Relaxed structures: TiSnSe4

In TiSnSe4, one Sn atom in 6 was replaced by Al or Sb. All runs used one cell of 36 atoms, in which the atoms and the lattice relaxed.

TiSnSe4 (P-3m1), relaxed in LDA (CP2K):
{"group": "P-3m1", "cell": {"a": 3.649, "c": 23.461}, "sites": [["Se", "2d", "1/3", "2/3", 0.1814], ["Se", "2d", "1/3", "2/3", 0.4377], ["Se", "2d", "1/3", "2/3", 0.7002], ["Se", "2d", "1/3", "2/3", 0.9424], ["Sn", "2c", 0, 0, 0.3687], ["Ti", "2c", 0, 0, 0.1198]]}

Al substituting for Sn in TiSnSe4 (P-3m1), 1 in 6, relaxed in r2SCAN+D3(BJ) (our DFT code):
{"group": "P31m", "cell": {"a": 6.359, "c": 24.292}, "sites": [["Al", "1a", 0, 0, 0.3687], ["Se", "3c", 0, 0.3182, 0.3041], ["Se", "3c", 0, 0.3333, 0.8204], ["Se", "3c", 0, 0.3334, 0.0614], ["Se", "3c", 0, 0.3336, 0.5622], ["Se", "3c", 0, 0.6667, 0.1818], ["Se", "3c", 0, 0.6667, 0.9409], ["Se", "3c", 0, 0.6669, 0.6959], ["Se", "3c", 0, 0.6821, 0.4332], ["Sn", "1a", 0, 0, 0.6287], ["Sn", "2b", "1/3", "2/3", 0.3688], ["Sn", "2b", "1/3", "2/3", 0.6288], ["Ti", "1a", 0, 0, 0.122], ["Ti", "1a", 0, 0, 0.8805], ["Ti", "2b", "1/3", "2/3", 0.122], ["Ti", "2b", "1/3", "2/3", 0.8805]]}

Al substituting for Sn in TiSnSe4 (P-3m1), 1 in 6, relaxed in rVV10 (our DFT code):
{"group": "P31m", "cell": {"a": 6.484, "c": 24.129}, "sites": [["Al", "1a", 0, 0, 0.6302], ["Se", "3c", 0, 0.3156, 0.5639], ["Se", "3c", 0, 0.3329, 0.3027], ["Se", "3c", 0, 0.3333, 0.8166], ["Se", "3c", 0, 0.3333, 0.0586], ["Se", "3c", 0, 0.6661, 0.4412], ["Se", "3c", 0, 0.6666, 0.9391], ["Se", "3c", 0, 0.6667, 0.1813], ["Se", "3c", 0, 0.6844, 0.6966], ["Sn", "1a", 0, 0, 0.3724], ["Sn", "2b", "1/3", "2/3", 0.372], ["Sn", "2b", "1/3", "2/3", 0.6302], ["Ti", "1a", 0, 0, 0.1202], ["Ti", "1a", 0, 0, 0.8776], ["Ti", "2b", "1/3", "2/3", 0.1202], ["Ti", "2b", "1/3", "2/3", 0.8775]]}

Al substituting for Sn in TiSnSe4 (P-3m1), 1 in 6, relaxed in r2SCAN+D3(BJ)+SOC (our DFT code):
{"group": "P31m", "cell": {"a": 6.357, "c": 24.316}, "sites": [["Al", "1a", 0, 0, 0.3688], ["Se", "3c", 0, 0.3183, 0.3043], ["Se", "3c", 0, 0.3333, 0.8204], ["Se", "3c", 0, 0.3334, 0.0616], ["Se", "3c", 0, 0.3336, 0.562], ["Se", "3c", 0, 0.6667, 0.182], ["Se", "3c", 0, 0.6667, 0.9409], ["Se", "3c", 0, 0.6669, 0.6957], ["Se", "3c", 0, 0.6822, 0.4333], ["Sn", "1a", 0, 0, 0.6285], ["Sn", "2b", "1/3", "2/3", 0.3689], ["Sn", "2b", "1/3", "2/3", 0.6286], ["Ti", "1a", 0, 0, 0.1221], ["Ti", "1a", 0, 0, 0.8805], ["Ti", "2b", "1/3", "2/3", 0.1221], ["Ti", "2b", "1/3", "2/3", 0.8805]]}

Al substituting for Sn in TiSnSe4 (P-3m1), 1 in 6, relaxed in LDA (CP2K):
{"group": "P31m", "cell": {"a": 6.279, "c": 23.315}, "sites": [["Al", "1a", 0, 0, 0.6314], ["Se", "3c", 0, 0.3173, 0.5644], ["Se", "3c", 0, 0.3331, 0.3014], ["Se", "3c", 0, 0.3333, 0.8153], ["Se", "3c", 0, 0.3333, 0.0567], ["Se", "3c", 0, 0.6663, 0.4409], ["Se", "3c", 0, 0.6666, 0.9405], ["Se", "3c", 0, 0.6667, 0.182], ["Se", "3c", 0, 0.6826, 0.6985], ["Sn", "1a", 0, 0, 0.3716], ["Sn", "2b", "1/3", "2/3", 0.3714], ["Sn", "2b", "1/3", "2/3", 0.6314], ["Ti", "1a", 0, 0, 0.1197], ["Ti", "1a", 0, 0, 0.8776], ["Ti", "2b", "1/3", "2/3", 0.1197], ["Ti", "2b", "1/3", "2/3", 0.8776]]}

Sb substituting for Sn in TiSnSe4 (P-3m1), 1 in 6, relaxed in r2SCAN+D3(BJ) (our DFT code):
{"group": "P31m", "cell": {"a": 6.408, "c": 24.563}, "sites": [["Sb", "1a", 0, 0, 0.6301], ["Se", "3c", 0, 0.3333, 0.0608], ["Se", "3c", 0, 0.3334, 0.3038], ["Se", "3c", 0, 0.3339, 0.8211], ["Se", "3c", 0, 0.3387, 0.5635], ["Se", "3c", 0, 0.662, 0.6968], ["Se", "3c", 0, 0.6667, 0.1792], ["Se", "3c", 0, 0.6667, 0.4353], ["Se", "3c", 0, 0.6672, 0.9395], ["Sn", "1a", 0, 0, 0.3694], ["Sn", "2b", "1/3", "2/3", 0.3695], ["Sn", "2b", "1/3", "2/3", 0.6303], ["Ti", "1a", 0, 0, 0.1199], ["Ti", "1a", 0, 0, 0.88], ["Ti", "2b", "1/3", "2/3", 0.1199], ["Ti", "2b", "1/3", "2/3", 0.8806]]}

Sb substituting for Sn in TiSnSe4 (P-3m1), 1 in 6, relaxed in rVV10 (our DFT code):
{"group": "P31m", "cell": {"a": 6.534, "c": 24.315}, "sites": [["Sb", "1a", 0, 0, 0.6295], ["Se", "3c", 0, 0.3333, 0.0599], ["Se", "3c", 0, 0.3336, 0.3013], ["Se", "3c", 0, 0.3341, 0.82], ["Se", "3c", 0, 0.3392, 0.5603], ["Se", "3c", 0, 0.6615, 0.6991], ["Se", "3c", 0, 0.6667, 0.4381], ["Se", "3c", 0, 0.6667, 0.1807], ["Se", "3c", 0, 0.6673, 0.9408], ["Sn", "1a", 0, 0, 0.3695], ["Sn", "2b", "1/3", "2/3", 0.3697], ["Sn", "2b", "1/3", "2/3", 0.6298], ["Ti", "1a", 0, 0, 0.1204], ["Ti", "1a", 0, 0, 0.8797], ["Ti", "2b", "1/3", "2/3", 0.1203], ["Ti", "2b", "1/3", "2/3", 0.8805]]}

Sb substituting for Sn in TiSnSe4 (P-3m1), 1 in 6, relaxed in r2SCAN+D3(BJ)+SOC (our DFT code):
{"group": "P31m", "cell": {"a": 6.408, "c": 24.56}, "sites": [["Sb", "1a", 0, 0, 0.6301], ["Se", "3c", 0, 0.3333, 0.0608], ["Se", "3c", 0, 0.3334, 0.3038], ["Se", "3c", 0, 0.334, 0.8211], ["Se", "3c", 0, 0.3389, 0.5635], ["Se", "3c", 0, 0.6618, 0.6969], ["Se", "3c", 0, 0.6667, 0.1792], ["Se", "3c", 0, 0.6667, 0.4353], ["Se", "3c", 0, 0.6672, 0.9395], ["Sn", "1a", 0, 0, 0.3694], ["Sn", "2b", "1/3", "2/3", 0.3695], ["Sn", "2b", "1/3", "2/3", 0.6303], ["Ti", "1a", 0, 0, 0.1199], ["Ti", "1a", 0, 0, 0.8799], ["Ti", "2b", "1/3", "2/3", 0.1199], ["Ti", "2b", "1/3", "2/3", 0.8805]]}

Sb substituting for Sn in TiSnSe4 (P-3m1), 1 in 6, relaxed in HSE06+D3(BJ) (VASP):
{"group": "P31m", "cell": {"a": 6.317, "c": 23.621}, "sites": [["Sb", "1a", 0, 0, 0.6292], ["Se", "3c", 0, 0.3333, 0.0592], ["Se", "3c", 0, 0.3336, 0.3022], ["Se", "3c", 0, 0.3346, 0.8182], ["Se", "3c", 0, 0.3381, 0.5607], ["Se", "3c", 0, 0.6643, 0.6985], ["Se", "3c", 0, 0.6667, 0.1818], ["Se", "3c", 0, 0.6667, 0.4385], ["Se", "3c", 0, 0.6677, 0.9408], ["Sn", "1a", 0, 0, 0.37], ["Sn", "2b", "1/3", "2/3", 0.3702], ["Sn", "2b", "1/3", "2/3", 0.6299], ["Ti", "1a", 0, 0, 0.1204], ["Ti", "1a", 0, 0, 0.8793], ["Ti", "2b", "1/3", "2/3", 0.1203], ["Ti", "2b", "1/3", "2/3", 0.8803]]}

Sb substituting for Sn in TiSnSe4 (P-3m1), 1 in 6, relaxed in LDA (CP2K):
{"group": "P31m", "cell": {"a": 6.325, "c": 23.531}, "sites": [["Sb", "1a", 0, 0, 0.3684], ["Se", "3c", 0, 0.3326, 0.0574], ["Se", "3c", 0, 0.3333, 0.8189], ["Se", "3c", 0, 0.3334, 0.5631], ["Se", "3c", 0, 0.3404, 0.2987], ["Se", "3c", 0, 0.6607, 0.4384], ["Se", "3c", 0, 0.6658, 0.1806], ["Se", "3c", 0, 0.6666, 0.7006], ["Se", "3c", 0, 0.6666, 0.9422], ["Sn", "1a", 0, 0, 0.6319], ["Sn", "2b", "1/3", "2/3", 0.3686], ["Sn", "2b", "1/3", "2/3", 0.6319], ["Ti", "1a", 0, 0, 0.1196], ["Ti", "1a", 0, 0, 0.8803], ["Ti", "2b", "1/3", "2/3", 0.1192], ["Ti", "2b", "1/3", "2/3", 0.8803]]}
